Relaxed structures: Co2PtNi2

Biaxial strain was applied to Co2PtNi2 in the (0001) plane. Positive strain is tensile. Indices refer to the conventional cell of the ordered crystal (R-3m). The atoms and the rest of the lattice relaxed, so that the only stress is the imposed one.

Co2PtNi2 (R-3m), -0.8% biaxial strain in the (0001) plane, spin-polarized, relaxed in PBEsol (VASP):
{"group": "R-3m", "cell": {"a": 2.55, "c": 30.684}, "sites": [["Co", "6c", 0, 0, 0.4047], ["Ni", "6c", 0, 0, 0.1991], ["Pt", "3a", 0, 0, 0]]}

Co2PtNi2 (R-3m), +0.8% biaxial strain in the (0001) plane, spin-polarized, relaxed in PBEsol (VASP):
{"group": "R-3m", "cell": {"a": 2.591, "c": 30.384}, "sites": [["Co", "6c", 0, 0, 0.4047], ["Ni", "6c", 0, 0, 0.1991], ["Pt", "3a", 0, 0, 0]]}

Co2PtNi2 (R-3m), +1.6% biaxial strain in the (0001) plane, spin-polarized, relaxed in PBEsol (VASP):
{"group": "R-3m", "cell": {"a": 2.612, "c": 30.238}, "sites": [["Co", "6c", 0, 0, 0.4048], ["Ni", "6c", 0, 0, 0.1991], ["Pt", "3a", 0, 0, 0]]}

Co2PtNi2 (R-3m), +1.6% biaxial strain in the (0001) plane, other dimensions held, spin-polarized, relaxed in PBEsol (VASP):
{"group": "R-3m", "cell": {"a": 2.612, "c": 30.534}, "sites": [["Co", "6c", 0, 0, 0.4047], ["Ni", "6c", 0, 0, 0.1992], ["Pt", "3a", 0, 0, 0]]}
